CaMg9FeCo (P-6m2)

CaMg9FeCo was built from CaMg9Co2 (P6/mmm; itself made from CaCo2Al9 by substitution) by replacing 50% of the Co by Fe in an ordered pattern.

The geometry is from PBEsol (VASP, 450 eV cutoff) under symmetry constraints. Single-point runs followed with revPBE (Quantum ESPRESSO). Values from the machine-learned potential MACE-MPA-0 follow a separate relaxation.

Computing times, on virtual CPUs of a shared server
Method | k-points | One run
PBEsol (VASP) | 4×4×8 | not given
revPBE (Quantum ESPRESSO) | 4×4×8 | 3 min on 8 CPUs
MACE-MPA-0 | n/a | under 1 s on 1 CPU
One run is the wall time to compute the 12-atom cell from scratch, at fixed geometry with those k-points, plus any analysis of its bands, orbitals and charges, which differs between methods.

The cell's proportions changed by 30% as it relaxed. A machine-learned potential finds that this structure, once disturbed, distorts and gains at least 39 meV per atom. Bulk CaMg9FeCo was computed with parallel spins. At its relaxed geometry under PBEsol, one antiparallel start ends within 15 meV per magnetic atom, so the true order is left open.

The crystal is hexagonal (P-6m2). Its primitive cell in extended XYZ format, in Å:
12
Lattice="9.4423 0 0 -4.7211 8.1772 0 0 0 3.245" pbc="T T T"
Mg 4.721 0.015 0
Mg 2.374 4.081 0
Mg 7.068 4.081 0
Mg 0 3.163 1.622
Mg 6.585 1.649 1.622
Mg 2.857 1.649 1.622
Mg 1.982 6.596 1.622
Mg -1.982 6.596 1.622
Mg 4.721 4.878 1.622
Ca 0 0 0
Fe 0 5.451 0
Co 4.721 2.726 0

At 0 K, MACE-MPA-0 finds it unstable, with imaginary vibration in a supercell of 48 atoms (down to 114i cm⁻¹). In PBEsol it is unstable against its elements.

Property | Method and value
Formation energy (eV/atom) | PBEsol gives 0.140, MACE-MPA-0 gives 0.112
Spin moment per atom (μB) | PBEsol gives 0.18, revPBE gives 0.25
Volume per atom (Å³) | PBEsol gives 20.88, MACE-MPA-0 gives 21.50
Bulk modulus (GPa) | MACE-MPA-0 gives 35

It has no band gap in PBEsol, and the states at the Fermi level are mainly Fe d and Co d. Local-orbital LDA in the program CP2K has no result, as it didn't converge within the allowed steps.